Orthorhombic Ba2LaMn4O8 from first principles

The starting structure is that of Ba2YCu4O8 (Cmmm), with Cu replaced by Mn, and Y replaced by La.

VASP relaxed the atoms and the lattice in PBE+U, with PBE PAW potentials (O, Mn_pv, Ba_sv_GW, La), a 520 eV cutoff, Gaussian smearing of 0.05 eV, U = 3.9 eV on Mn d and 6×5×5 k-points along the computed cell's own vectors. r2SCAN was run once at that geometry, with no U, from the same starting spins. The spins are collinear and spin–orbit coupling is left out, so no moment has an orbital part. An atom's moment is the part within a sphere round it, so the atoms' moments needn't add up to the cell's. In a test, such moments on V to Ni lay typically 0.2 to 0.4 μB from measured ordered moments. In a test, a search of spin orders like the one below ended with antiparallel spins for three in four known antiferromagnets, and with parallel ones for seven in eight ferromagnets.

Computing times, on virtual CPUs of a shared Intel Xeon server
Method | k-points | Work | Runs | Total CPU time
PBE+U (VASP) | 6×5×5 | 1 cell of 15 atoms, relaxed | 6 | 5.2 h
r2SCAN (VASP) | 6×5×5 | 1 cell of 15 atoms, fixed geometry | 1 | 1.8 h
A total includes any relaxation, mostly from another method's geometry, and further runs for band edges, spin states, other properties or references, whose cells and meshes can differ.

A machine-learned potential finds that the relaxed structure, once disturbed, distorts and gains about 7 meV per atom or more. In a metal, r2SCAN tends to overstate moments. The PBE+U formation energy is against the pure elements, each relaxed by the same method but with no U on Mn. It includes the fitted corrections of Wang et al. (2021) that the Materials Project uses: −0.687 eV for each O and −1.668 eV for each Mn. In a test on known compounds, such values lay typically 0.05 eV per atom from measured enthalpies, and over 0.18 in one case of ten. It doesn't show whether the crystal is stable against other compounds.

The crystal is orthorhombic, Cmmm (No. 65), with a = 4.154 Å, b = 27.997 Å, c = 4.034 Å. These and the sites are of the conventional cell, and the computed one has 15 atoms.

Element | Site | Position | Spin moment in PBE+U (μB) | Spin moment in r2SCAN (μB)
O | 4i | 0, 0.1431, 0 | 0.03 | 0.09
O | 4i | 0, 0.4443, 0 | 0.02 | 0.06
O | 4j | 0, 0.0546, 1/2 | 0.02 | 0.06
O | 4i | 0, 0.2843, 0 | −0.01 | 0.06
Mn | 4i | 0, 0.0677, 0 | 4.42 | 4.26
Mn | 4i | 0, 0.2128, 0 | 4.31 | 4.10
Ba | 4j | 0, 0.3660, 1/2 | 0.00 | 0.00
La | 2c | 0, 1/2, 1/2 | 0.03 | 0.02

Net spin moment of the 15-atom cell: PBE+U gives 18.60 μB, r2SCAN gives 18.25 μB
Formation energy: PBE+U gives −2.547 eV/atom
Volume: PBE+U gives 15.64 Å³ per atom

In PBE+U the state given has parallel spins, and no gap or one of under 0.1 eV. Its spins started with sizes of 5 μB on Mn. The crystal was first relaxed from a start with parallel spins, and two other patterns of signs were then tried at that geometry. The first state is the one given. The nearest other had antiparallel spins that cancel, and lay 3 meV per atom of Mn above it. So small a difference leaves the true order open. The relaxation kept the symmetry of the atoms and their starting spins. Any distortions of under 0.02 Å were then averaged out.